Computed properties of Mg2Hg6S5Se3 (P3m1)

This crystal was built from Mg2Zn6S5Se3 (P3m1; itself made from ZnS by substitution) by replacing Zn by Hg.

Method
VASP relaxed the cell in r2SCAN, with PBE PAW potentials (Mg, S, Se, Hg), a 450 eV cutoff, Gaussian smearing of 0.02 eV. That geometry also served for the hybrid HSE06 (VASP). A copy was also relaxed with PBEsol (VASP).

Computing times, on virtual CPUs of a shared Intel Xeon server
Method | k-points | One run
r2SCAN (VASP) | 7×7×1 | not given
r2SCAN (GPAW) | 7×7×1 | 4.8 min on 8 CPUs
PBEsol (VASP) | 7×7×1 | not given
SCAN (VASP) | 7×7×1 | not given
rMS-RPBEl (VASP) | 7×7×1 | not given
r2SCANh (VASP) | 4×4×1 | not given
HSE06 (VASP) | 4×4×1 | not given
One run is the wall time to compute the 16-atom cell from scratch, at fixed geometry with those k-points, plus any analysis of its bands, orbitals and charges, which differs between methods.

Spin-orbit coupling is left out of the properties listed below, though the crystal holds Hg. The formation energy's elemental references include the S8 molecule.

Structure
Trigonal, P3m1 (No. 156), with a = 4.225 Å, c = 27.445 Å
Mg 1b (1/3, 2/3, 0.1337), 1b (1/3, 2/3, 0.3699)
S 1b (1/3, 2/3, 0.2229), 1c (2/3, 1/3, 0.3476), 1b (1/3, 2/3, 0.8420), 1b (1/3, 2/3, 0.4592), 1c (2/3, 1/3, 0.7174)
Hg 1b (1/3, 2/3, 0.7481), 1a (0, 0, 0.0078), 1c (2/3, 1/3, 0.8725), 1c (2/3, 1/3, 0.2539), 1a (0, 0, 0.4892), 1c (2/3, 1/3, 0.6244)
Se 1a (0, 0, 0.5868), 1c (2/3, 1/3, 0.9700), 1a (0, 0, 0.1050)

Stability
At 0 K, the machine-learned potential PET-OMat-S finds no imaginary vibration in a supercell of 64 atoms.

Properties
Property | r2SCAN | HSE06 | PBEsol
Band gap (eV) | 0.00 | 0.41 | 0.00
Formation energy (eV/atom) | −0.542 | n/a | −0.462
Volume per atom (Å³) | 26.52 | n/a | 26.02

It has no band gap in r2SCAN. In GPAW, r2SCAN gives a formation energy of −0.587 eV/atom.